Relaxed structures: SnGe

Biaxial strain was applied to SnGe in the (001) plane. Positive strain is tensile. Indices refer to the conventional cell of the ordered crystal (C2/m). On the cubic axes of the simpler crystal in which Ge and Sn aren't told apart, (001) is of the type {311}. The atoms and the rest of the lattice relaxed, so that the only stress is the imposed one.

SnGe (C2/m), relaxed in r2SCAN (VASP):
{"group": "C2/m", "cell": {"a": 14.302, "b": 4.334, "c": 7.517, "beta": 99.69}, "sites": [["Ge", "4i", 0.0881, 0.5, 0.0234], ["Ge", "4i", 0.1527, 0.5, 0.7387], ["Sn", "4i", 0.0997, 0, 0.5439], ["Sn", "4i", 0.1589, 0, 0.2025]]}

SnGe (C2/m), relaxed in PBEsol (VASP):
{"group": "C2/m", "cell": {"a": 14.255, "b": 4.324, "c": 7.498, "beta": 99.68}, "sites": [["Ge", "4i", 0.0881, 0.5, 0.0236], ["Ge", "4i", 0.1525, 0.5, 0.7385], ["Sn", "4i", 0.0998, 0, 0.5435], ["Sn", "4i", 0.159, 0, 0.2024]]}

SnGe (C2/m), -1.6% biaxial strain in the (001) plane, relaxed in r2SCAN (VASP):
{"group": "C2/m", "cell": {"a": 14.074, "b": 4.265, "c": 7.585, "beta": 99.03}, "sites": [["Ge", "4i", 0.0884, 0.5, 0.0226], ["Ge", "4i", 0.1524, 0.5, 0.7391], ["Sn", "4i", 0.1002, 0, 0.5434], ["Sn", "4i", 0.1584, 0, 0.2031]]}

SnGe (C2/m), -1.6% biaxial strain in the (001) plane, relaxed in PBEsol (VASP):
{"group": "C2/m", "cell": {"a": 14.027, "b": 4.255, "c": 7.579, "beta": 99.01}, "sites": [["Ge", "4i", 0.0885, 0.5, 0.0223], ["Ge", "4i", 0.1522, 0.5, 0.7386], ["Sn", "4i", 0.1004, 0, 0.5426], ["Sn", "4i", 0.1584, 0, 0.203]]}

SnGe (C2/m), -0.8% biaxial strain in the (001) plane, relaxed in r2SCAN (VASP):
{"group": "C2/m", "cell": {"a": 14.189, "b": 4.299, "c": 7.55, "beta": 99.36}, "sites": [["Ge", "4i", 0.0882, 0.5, 0.0229], ["Ge", "4i", 0.1526, 0.5, 0.7388], ["Sn", "4i", 0.0999, 0, 0.5436], ["Sn", "4i", 0.1587, 0, 0.2028]]}

SnGe (C2/m), -0.8% biaxial strain in the (001) plane, relaxed in PBEsol (VASP):
{"group": "C2/m", "cell": {"a": 14.141, "b": 4.29, "c": 7.538, "beta": 99.35}, "sites": [["Ge", "4i", 0.0883, 0.5, 0.0229], ["Ge", "4i", 0.1524, 0.5, 0.7385], ["Sn", "4i", 0.1001, 0, 0.5431], ["Sn", "4i", 0.1587, 0, 0.2027]]}

SnGe (C2/m), +0.8% biaxial strain in the (001) plane, relaxed in r2SCAN (VASP):
{"group": "C2/m", "cell": {"a": 14.417, "b": 4.369, "c": 7.485, "beta": 100.03}, "sites": [["Ge", "4i", 0.088, 0.5, 0.0237], ["Ge", "4i", 0.1529, 0.5, 0.7385], ["Sn", "4i", 0.0994, 0, 0.5441], ["Sn", "4i", 0.1591, 0, 0.2022]]}

SnGe (C2/m), +0.8% biaxial strain in the (001) plane, relaxed in PBEsol (VASP):
{"group": "C2/m", "cell": {"a": 14.369, "b": 4.359, "c": 7.46, "beta": 100.02}, "sites": [["Ge", "4i", 0.088, 0.5, 0.024], ["Ge", "4i", 0.1527, 0.5, 0.7382], ["Sn", "4i", 0.0995, 0, 0.5438], ["Sn", "4i", 0.1593, 0, 0.202]]}

SnGe (C2/m), +1.6% biaxial strain in the (001) plane, relaxed in r2SCAN (VASP):
{"group": "C2/m", "cell": {"a": 14.532, "b": 4.403, "c": 7.454, "beta": 100.36}, "sites": [["Ge", "4i", 0.0879, 0.5, 0.024], ["Ge", "4i", 0.153, 0.5, 0.7383], ["Sn", "4i", 0.0992, 0, 0.5444], ["Sn", "4i", 0.1593, 0, 0.2019]]}

SnGe (C2/m), +1.6% biaxial strain in the (001) plane, relaxed in PBEsol (VASP):
{"group": "C2/m", "cell": {"a": 14.483, "b": 4.394, "c": 7.424, "beta": 100.37}, "sites": [["Ge", "4i", 0.0878, 0.5, 0.0244], ["Ge", "4i", 0.1528, 0.5, 0.738], ["Sn", "4i", 0.0992, 0, 0.544], ["Sn", "4i", 0.1595, 0, 0.2015]]}

SnGe (C2/m), +1.6% biaxial strain in the (001) plane, other dimensions held, relaxed in r2SCAN (VASP):
{"group": "C2/m", "cell": {"a": 14.532, "b": 4.403, "c": 7.521, "beta": 99.84}, "sites": [["Ge", "4i", 0.088, 0.5, 0.0236], ["Ge", "4i", 0.153, 0.5, 0.7381], ["Sn", "4i", 0.0993, 0, 0.5443], ["Sn", "4i", 0.1591, 0, 0.2019]]}

SnGe (C2/m), +1.6% biaxial strain in the (001) plane, other dimensions held, relaxed in PBEsol (VASP):
{"group": "C2/m", "cell": {"a": 14.483, "b": 4.394, "c": 7.502, "beta": 99.83}, "sites": [["Ge", "4i", 0.088, 0.5, 0.024], ["Ge", "4i", 0.1529, 0.5, 0.7381], ["Sn", "4i", 0.0993, 0, 0.5442], ["Sn", "4i", 0.1592, 0, 0.2019]]}
